Relaxed structures: CaAg6Al6

In CaAg6Al6, one Ag atom in 12 (site 3 of 3) was replaced by Cd or In. All runs used one cell of 26 atoms, in which the atoms and the lattice relaxed.

CaAg6Al6 (C2/m), relaxed in HSE06:
{"group": "C2/m", "cell": {"a": 10.875, "b": 9.111, "c": 5.392, "beta": 119.69}, "sites": [["Ag", "4g", 0, 0.3387, 0], ["Ag", "4i", 0.1542, 0.5, 0.6544], ["Ag", "4i", 0.1941, 0, 0.6943], ["Al", "4e", 0.25, 0.25, 0], ["Al", "4f", 0.25, 0.25, 0.5], ["Al", "4h", 0, 0.2319, 0.5], ["Ca", "2a", 0, 0, 0]]}

Cd substituting for Ag (site 3 of 3) in CaAg6Al6 (C2/m), 1 in 12, relaxed in r2SCAN:
26
Lattice="2.697 4.5534 4.7072 2.697 -4.5534 4.7072 8.0719 -4.5534 -4.6963" pbc="T T T"
Al 6.726 -2.284 -2.348
Ag 8.084 -4.553 -1.449
Ag 10.748 -6.043 0.007
Ag 5.404 -3.073 0.001
Ag 10.748 -3.064 0.007
Al 2.697 -2.188 -0.012
Al 8.073 -2.133 0.009
Ag 8.085 -4.553 1.453
Ag 8.08 0 1.825
Cd 2.694 0 1.875
Al 6.739 -6.832 2.352
Al 12.104 -6.759 2.363
Al 4.05 -2.352 2.353
Al 6.739 -2.275 2.352
Al 9.423 -2.27 2.359
Al 12.104 -2.348 2.363
Ag 5.423 -4.553 2.947
Ag 10.735 -4.553 2.936
Ag 5.371 0 3.229
Ca 8.088 -4.553 4.71
Ca 13.46 -4.553 4.712
Al 5.394 -2.365 4.696
Al 10.77 -2.42 4.716
Ag 8.101 -1.481 4.708
Ag 5.391 0 6.139
Al 6.747 -2.201 7.06

Cd substituting for Ag (site 3 of 3) in CaAg6Al6 (C2/m), 1 in 12, relaxed in PBEsol:
26
Lattice="2.6743 4.5275 4.6868 2.6743 -4.5275 4.6868 7.9979 -4.5275 -4.6724" pbc="T T T"
Al 6.666 -2.273 -2.336
Ag 8.009 -4.528 -1.43
Ag 10.649 -5.988 0.011
Ag 5.358 -3.075 0.005
Ag 10.649 -3.067 0.011
Al 2.672 -2.146 -0.01
Al 8.001 -2.085 0.011
Ca 5.338 0 0.007
Ag 8.011 -4.528 1.438
Cd 2.671 0 1.915
Ag 8.009 0 1.87
Al 4.013 -2.342 2.342
Al 6.678 -2.26 2.343
Al 11.999 -6.717 2.355
Al 9.34 -2.255 2.351
Al 11.999 -2.338 2.355
Ag 5.378 -4.528 2.889
Ag 10.634 -4.528 2.876
Ag 5.325 0 3.228
Al 5.346 -2.381 4.676
Al 10.675 -2.442 4.697
Ag 8.032 -1.452 4.692
Ag 5.348 0 6.099
Al 9.352 -2.267 7.03
Al 6.687 -2.186 7.029
Ca 5.347 0 9.368

Cd substituting for Ag (site 3 of 3) in CaAg6Al6 (C2/m), 1 in 12, relaxed in HSE06:
26
Lattice="2.6991 4.5925 4.7453 2.6991 -4.5925 4.7453 8.0794 -4.5925 -4.7349" pbc="T T T"
Al 6.733 -2.303 -2.368
Ag 8.09 -4.593 -1.462
Ag 10.759 -6.089 0.009
Ag 5.408 -3.103 0
Ag 10.759 -3.096 0.009
Al 2.699 -2.195 -0.012
Al 8.08 -2.14 0.008
Ag 8.092 -4.593 1.463
Cd 2.697 0 1.902
Ag 8.088 0 1.85
Al 12.116 -6.815 2.383
Al 4.053 -2.373 2.372
Al 12.116 -2.37 2.383
Al 6.744 -2.294 2.37
Al 9.432 -2.29 2.378
Ag 10.745 -4.593 2.949
Ag 5.425 -4.592 2.956
Ag 5.38 0 3.257
Ca 8.094 -4.593 4.748
Ca 13.472 -4.593 4.749
Al 5.398 -2.398 4.734
Ag 8.107 -1.489 4.746
Al 10.779 -2.453 4.753
Ag 5.394 0 6.186
Al 9.443 -2.298 7.115
Al 6.752 -2.219 7.117

In substituting for Ag (site 3 of 3) in CaAg6Al6 (C2/m), 1 in 12, relaxed in r2SCAN:
26
Lattice="2.6939 4.5848 4.7168 2.6939 -4.5848 4.7168 8.0546 -4.5848 -4.7013" pbc="T T T"
Al 6.713 -2.302 -2.353
Ag 8.038 -4.585 -1.444
Ag 10.73 -6.087 0.009
Ag 5.39 -3.09 0.002
Ag 10.73 -3.083 0.009
Al 2.694 -2.206 -0.018
Al 8.056 -2.152 0.01
Ag 8.086 -4.585 1.456
Ag 8.065 0 1.828
In 2.685 0 1.927
Al 12.078 -6.761 2.373
Al 4.046 -2.409 2.361
Al 12.078 -2.409 2.373
Al 6.728 -2.289 2.355
Al 9.407 -2.283 2.364
Ag 5.436 -4.585 2.934
Ag 10.694 -4.585 2.974
Ag 5.382 0 3.235
Ca 8.064 -4.585 4.723
Al 5.388 -2.379 4.698
Al 10.75 -2.433 4.727
Ag 8.084 -1.494 4.719
Ag 5.388 0 6.133
Al 9.422 -2.296 7.072
Al 6.74 -2.175 7.078
Ca 5.388 0 9.427

In substituting for Ag (site 3 of 3) in CaAg6Al6 (C2/m), 1 in 12, relaxed in PBEsol:
26
Lattice="2.6694 4.5566 4.6981 2.6694 -4.5566 4.6981 7.9891 -4.5566 -4.6871" pbc="T T T"
Al 6.659 -2.29 -2.347
Ag 7.976 -4.557 -1.432
Ag 10.634 -6.03 0.008
Ag 5.351 -3.093 0.002
Ag 10.634 -3.083 0.008
Al 2.67 -2.168 -0.021
Al 7.989 -2.103 0.007
Ca 5.321 0 0.008
Ag 8.009 -4.557 1.439
Ag 7.999 0 1.869
In 2.665 0 1.967
Al 4.01 -2.403 2.345
Al 6.67 -2.272 2.341
Al 11.979 -6.711 2.36
Al 11.979 -2.402 2.36
Al 9.328 -2.266 2.351
Ag 5.397 -4.557 2.887
Ag 10.593 -4.557 2.909
Ag 5.342 0 3.227
Ca 2.674 -4.557 4.693
Al 10.658 -2.453 4.705
Al 5.339 -2.388 4.677
Ag 8.02 -1.463 4.7
Ag 5.334 0 6.091
Al 9.34 -2.285 7.039
Al 6.68 -2.153 7.043

In substituting for Ag (site 3 of 3) in CaAg6Al6 (C2/m), 1 in 12, relaxed in HSE06:
26
Lattice="2.6947 4.6283 4.752 2.6947 -4.6283 4.752 8.0594 -4.6283 -4.7378" pbc="T T T"
Al 6.719 -2.324 -2.369
Ag 8.055 -4.628 -1.458
Ag 10.738 -6.135 0.013
Ag 5.392 -3.122 0.002
Ag 10.738 -3.122 0.013
Al 2.694 -2.213 -0.02
Al 8.061 -2.159 0.012
Ag 8.091 -4.628 1.466
In 2.687 0 1.943
Ag 8.07 0 1.861
Al 12.087 -6.825 2.394
Al 4.045 -2.434 2.378
Al 12.087 -2.431 2.394
Al 6.73 -2.309 2.372
Al 9.413 -2.304 2.383
Ag 5.435 -4.628 2.931
Ag 10.703 -4.628 2.981
Ag 5.377 0 3.256
Al 5.389 -2.415 4.732
Ca 8.067 -4.628 4.756
Al 10.756 -2.469 4.764
Ag 8.087 -1.507 4.754
Ag 5.381 0 6.175
Al 9.425 -2.319 7.124
Al 6.739 -2.195 7.129
Ca 5.39 0 9.497
